Relaxed structures: WSSe

The S and Se atoms of WSSe were arranged in different patterns on the sites that they share. All patterns used one cell of 9 atoms with 6 of these sites, and the atoms and the lattice relaxed.

WSSe (P3m1), P3m1 order with 13% unlike pairs, relaxed in HSE06+D3 (VASP):
{"group": "P3m1", "cell": {"a": 3.205, "c": 19.354}, "sites": [["S", "1a", 0, 0, 0.0828], ["S", "1a", 0, 0, 0.9241], ["S", "1c", "2/3", "1/3", 0.2461], ["Se", "1b", "1/3", "2/3", 0.5823], ["Se", "1b", "1/3", "2/3", 0.7565], ["Se", "1c", "2/3", "1/3", 0.4124], ["W", "1a", 0, 0, 0.3249], ["W", "1b", "1/3", "2/3", 0.0034], ["W", "1c", "2/3", "1/3", 0.6694]]}

WSSe (P3m1), P3m1 order with 13% unlike pairs, relaxed in rev-vdW-DF2 (VASP):
{"group": "P3m1", "cell": {"a": 3.237, "c": 19.114}, "sites": [["S", "1a", 0, 0, 0.0857], ["S", "1a", 0, 0, 0.9231], ["S", "1c", "2/3", "1/3", 0.2423], ["Se", "1b", "1/3", "2/3", 0.5807], ["Se", "1b", "1/3", "2/3", 0.7598], ["Se", "1c", "2/3", "1/3", 0.413], ["W", "1a", 0, 0, 0.3229], ["W", "1b", "1/3", "2/3", 0.0044], ["W", "1c", "2/3", "1/3", 0.6702]]}

WSSe (P3m1), P3m1 order with 13% unlike pairs, relaxed in r2SCAN+D3(BJ) (VASP):
{"group": "P3m1", "cell": {"a": 3.234, "c": 19.109}, "sites": [["S", "1a", 0, 0, 0.0847], ["S", "1a", 0, 0, 0.9236], ["S", "1c", "2/3", "1/3", 0.2434], ["Se", "1b", "1/3", "2/3", 0.5818], ["Se", "1b", "1/3", "2/3", 0.7586], ["Se", "1c", "2/3", "1/3", 0.4122], ["W", "1a", 0, 0, 0.3233], ["W", "1b", "1/3", "2/3", 0.0042], ["W", "1c", "2/3", "1/3", 0.6702]]}

WSSe (R3m), relaxed in HSE06+D3 (VASP):
{"group": "R3m", "cell": {"a": 3.205, "c": 19.295}, "sites": [["S", "3a", 0, 0, 0.5927], ["Se", "3a", 0, 0, 0.7595], ["W", "3a", 0, 0, 0.005]]}

WSSe (P3m1), P3m1 order with 33% unlike pairs, relaxed in HSE06+D3 (VASP):
{"group": "P3m1", "cell": {"a": 3.204, "c": 19.324}, "sites": [["S", "1a", 0, 0, 0.0876], ["S", "1a", 0, 0, 0.9286], ["S", "1b", "1/3", "2/3", 0.594], ["Se", "1b", "1/3", "2/3", 0.7606], ["Se", "1c", "2/3", "1/3", 0.2526], ["Se", "1c", "2/3", "1/3", 0.4271], ["W", "1a", 0, 0, 0.3398], ["W", "1b", "1/3", "2/3", 0.0081], ["W", "1c", "2/3", "1/3", 0.6729]]}

WSSe (P3m1), P3m1 order with 33% unlike pairs, relaxed in rev-vdW-DF2 (VASP):
{"group": "P3m1", "cell": {"a": 3.237, "c": 19.105}, "sites": [["S", "1a", 0, 0, 0.0895], ["S", "1a", 0, 0, 0.9267], ["S", "1b", "1/3", "2/3", 0.5921], ["Se", "1b", "1/3", "2/3", 0.7629], ["Se", "1c", "2/3", "1/3", 0.2501], ["Se", "1c", "2/3", "1/3", 0.4293], ["W", "1a", 0, 0, 0.3397], ["W", "1b", "1/3", "2/3", 0.0081], ["W", "1c", "2/3", "1/3", 0.6729]]}

WSSe (P3m1), P3m1 order with 33% unlike pairs, relaxed in r2SCAN+D3(BJ) (VASP):
{"group": "P3m1", "cell": {"a": 3.234, "c": 19.104}, "sites": [["S", "1a", 0, 0, 0.0886], ["S", "1a", 0, 0, 0.9274], ["S", "1b", "1/3", "2/3", 0.5929], ["Se", "1b", "1/3", "2/3", 0.7618], ["Se", "1c", "2/3", "1/3", 0.2515], ["Se", "1c", "2/3", "1/3", 0.4283], ["W", "1a", 0, 0, 0.3399], ["W", "1b", "1/3", "2/3", 0.008], ["W", "1c", "2/3", "1/3", 0.6729]]}

WSSe (P3m1), P3m1 order with 20% unlike pairs, relaxed in HSE06+D3 (VASP):
{"group": "P3m1", "cell": {"a": 3.205, "c": 19.337}, "sites": [["S", "1a", 0, 0, 0.9238], ["S", "1b", "1/3", "2/3", 0.7608], ["S", "1c", "2/3", "1/3", 0.2574], ["Se", "1a", 0, 0, 0.0902], ["Se", "1b", "1/3", "2/3", 0.5944], ["Se", "1c", "2/3", "1/3", 0.4238], ["W", "1a", 0, 0, 0.3362], ["W", "1b", "1/3", "2/3", 0.0026], ["W", "1c", "2/3", "1/3", 0.682]]}

WSSe (P3m1), P3m1 order with 20% unlike pairs, relaxed in rev-vdW-DF2 (VASP):
{"group": "P3m1", "cell": {"a": 3.238, "c": 19.104}, "sites": [["S", "1a", 0, 0, 0.9207], ["S", "1b", "1/3", "2/3", 0.7644], ["S", "1c", "2/3", "1/3", 0.2547], ["Se", "1a", 0, 0, 0.0915], ["Se", "1b", "1/3", "2/3", 0.5937], ["Se", "1c", "2/3", "1/3", 0.4255], ["W", "1a", 0, 0, 0.3355], ["W", "1b", "1/3", "2/3", 0.0014], ["W", "1c", "2/3", "1/3", 0.6837]]}

WSSe (P3m1), P3m1 order with 20% unlike pairs, relaxed in r2SCAN+D3(BJ) (VASP):
{"group": "P3m1", "cell": {"a": 3.235, "c": 19.103}, "sites": [["S", "1a", 0, 0, 0.9217], ["S", "1b", "1/3", "2/3", 0.7634], ["S", "1c", "2/3", "1/3", 0.2557], ["Se", "1a", 0, 0, 0.0905], ["Se", "1b", "1/3", "2/3", 0.5946], ["Se", "1c", "2/3", "1/3", 0.4245], ["W", "1a", 0, 0, 0.3356], ["W", "1b", "1/3", "2/3", 0.0016], ["W", "1c", "2/3", "1/3", 0.6835]]}
